Mn3AgO4 (R-3c)

The starting structure is that of NaPt3O4 (Pm-3n), with Pt replaced by Mn, and Na replaced by Ag.

VASP relaxed the atoms and the lattice in PBE+U, with PBE PAW potentials (O, Mn_pv, Ag), a 520 eV cutoff, Gaussian smearing of 0.05 eV, U = 3.9 eV on Mn d and 4×4×4 k-points along the computed cell's own vectors. r2SCAN was run once at that geometry, with no U, from the same starting spins. The spins are collinear and spin–orbit coupling is left out, so no moment has an orbital part. An atom's moment is the part within a sphere round it, so the atoms' moments needn't add up to the cell's. In a test, such moments on V to Ni lay typically 0.2 to 0.4 μB from measured ordered moments. In a test, a search of spin orders like the one below ended with antiparallel spins for three in four known antiferromagnets, and with parallel ones for seven in eight ferromagnets.

Computing times, on virtual CPUs of a shared Intel Xeon server
Method | k-points | Work | Runs | Total CPU time
PBE+U (VASP) | 4×4×4 | 1 cell of 16 atoms, relaxed | 18 | 1.7 h
r2SCAN (VASP) | 4×4×4 | 1 cell of 16 atoms, fixed geometry | 1 | 17 min
A total includes any relaxation, mostly from another method's geometry, and further runs for band edges, spin states, other properties or references, whose cells and meshes can differ.

A machine-learned potential finds that the relaxed structure, once disturbed, distorts and gains about 253 meV per atom or more. In a metal, r2SCAN tends to overstate moments. The PBE+U formation energy is against the pure elements, each relaxed by the same method but with no U on Mn. It includes the fitted corrections of Wang et al. (2021) that the Materials Project uses: −0.687 eV for each O and −1.668 eV for each Mn. In a test on known compounds, such values lay typically 0.05 eV per atom from measured enthalpies, and over 0.18 in one case of ten. It doesn't show whether the crystal is stable against other compounds.

Property | Method and value
Net spin moment of the 16-atom cell | PBE+U gives 0.00 μB, r2SCAN gives 0.00 μB
Formation energy | PBE+U gives −1.433 eV/atom
Volume | PBE+U gives 11.95 Å³ per atom

In PBE+U the state given has antiparallel spins that cancel, and no gap or one of under 0.1 eV. Its spins started with sizes of 5 μB on Mn. The crystal was first relaxed from a start with parallel spins, and two other patterns of signs were then tried at that geometry. The lower lay 88 meV per atom of Mn below the first state, so it was relaxed in its turn and is the one given. The first had parallel spins, with a net moment of 27.45 μB for this cell. An order that wasn't tried may lie lower. The relaxation kept the symmetry of the atoms and their starting spins. Any distortions of under 0.02 Å were then averaged out. The crystal started in the space group Pm-3n and ended in R-3c. That change may belong to this one state at 0 K, and need not be seen in a sample.

The crystal is trigonal (R-3c). Its 16-atom cell in extended XYZ format, in Å:
16
Lattice="5.8152 0.5744 -0.5744 0.5744 5.8152 -0.5744 -0.5744 -0.5744 5.8152" pbc="T T T"
O 4.932 1.741 1.45
O 1.167 1.167 4.074
O 1.741 3.79 0.308
O 3.79 4.932 3.5
O 2.025 0.883 1.167
O 4.649 4.649 0.592
O 4.074 2.025 4.358
O 0.883 4.074 3.216
Mn 4.074 0.259 2.592
Mn 0.259 2.649 1.167
Mn 5.556 3.166 3.5
Mn 1.741 5.556 2.074
Mn 2.649 4.074 4.982
Mn 3.166 1.741 -0.316
Ag 2.908 2.908 2.333
Ag 0 0 0

Spin moments in μB, in the same order of atoms:
PBE+U: −0.05 0.10 −0.05 −0.05 0.05 −0.10 0.05 0.05 4.41 4.41 −4.41 −4.41 4.41 −4.41 0.00 0.00
r2SCAN: −0.03 0.01 −0.03 −0.03 0.03 −0.01 0.03 0.03 4.27 4.27 −4.27 −4.27 4.27 −4.27 0.00 0.00